Crystal record: SrCaZrVO6 (Pmmm)

SrCaZrVO6 was modelled from Sr2TiMnO6 (P4/mmm; itself made from SrTiO3 by substitution) by replacing 50% of the Sr by Ca in an ordered pattern, then replacing Ti by Zr, then replacing Mn by V.

The geometry is from PBEsol (VASP, 520 eV cutoff) under symmetry constraints. Values from the machine-learned potential CHGNet 0.3.0 follow a separate relaxation.

Computing times, on virtual CPUs of a shared server
Method | k-points | One run
PBEsol (VASP) | 5×5×7 | 4.7 min on 2 CPUs
CHGNet 0.3.0 | n/a | under 1 s on 1 CPU
One run is the wall time to compute the 10-atom cell from scratch, at fixed geometry with those k-points, plus any analysis of its bands, orbitals and charges, which differs between methods.

A machine-learned potential finds that this structure, once disturbed, distorts and gains at least 58 meV per atom. PBEsol often misses the gap of magnetic compounds like this one. The density of states is a broadened average over interpolated bands, and can be 20% or more from the value at the Fermi level itself. The spins were started parallel, and another order may lie lower.

Orthorhombic, Pmmm (No. 47), with a = 3.993 Å, b = 5.578 Å, c = 5.585 Å
O 4v (1/2, 0.262, 0.258), 1g (0, 1/2, 1/2), 1a (0, 0, 0)
Zr 1b (1/2, 0, 0)
V 1h (1/2, 1/2, 1/2)
Ca 1e (0, 1/2, 0)
Sr 1c (0, 0, 1/2)

At 0 K, CHGNet 0.3.0 finds it unstable, with imaginary vibration at the zone centre (down to 190i cm⁻¹).

Formation energy (eV/atom): PBEsol gives −3.033
Spin moment per atom (μB): PBEsol gives 0.10
Volume per atom (Å³): PBEsol gives 12.44, CHGNet 0.3.0 gives 13.13
Density of states at E_F (states/eV per atom): PBEsol gives 0.26

It has no band gap in PBEsol, and the states at the Fermi level are mainly V d.